Relaxed structures: Y2Ni2SiTe

In Y2Ni2SiTe, one Y atom in 8 (site 1 of 2) was replaced by La or Hf. All runs used one cell of 24 atoms, in which the atoms and the lattice relaxed.

La substituting for Y (site 1 of 2) in Y2Ni2SiTe (R3m), 1 in 8, relaxed in LDA (VASP):
{"group": "R3m", "cell": {"a": 8.616, "c": 21.445}, "sites": [["La", "3a", 0, 0, 0.7446], ["Ni", "3a", 0, 0, 0.1213], ["Ni", "3a", 0, 0, 0.6285], ["Ni", "9b", 0.0044, 0.5022, 0.1223], ["Ni", "9b", 0.1672, 0.3344, 0.9615], ["Si", "3a", 0, 0, 0.9994], ["Si", "9b", 0.0058, 0.5029, 0.998], ["Te", "3a", 0, 0, 0.5007], ["Te", "9b", 0.1697, 0.3394, 0.8351], ["Y", "3a", 0, 0, 0.2559], ["Y", "9b", 0.0003, 0.5001, 0.2564], ["Y", "9b", 0.1669, 0.3339, 0.0766]]}

Hf substituting for Y (site 1 of 2) in Y2Ni2SiTe (R3m), 1 in 8, relaxed in LDA (VASP):
{"group": "R3m", "cell": {"a": 8.533, "c": 21.206}, "sites": [["Hf", "3a", 0, 0, 0.2582], ["Ni", "3a", 0, 0, 0.3681], ["Ni", "3a", 0, 0, 0.8773], ["Ni", "9b", 0.016, 0.508, 0.8808], ["Ni", "9b", 0.1673, 0.3346, 0.7048], ["Si", "3a", 0, 0, 0.0004], ["Si", "9b", 0.0048, 0.5024, 0.9991], ["Te", "3a", 0, 0, 0.5005], ["Te", "9b", 0.1677, 0.3354, 0.8331], ["Y", "3a", 0, 0, 0.7423], ["Y", "9b", 0.0005, 0.5003, 0.7439], ["Y", "9b", 0.1673, 0.3347, 0.5895]]}
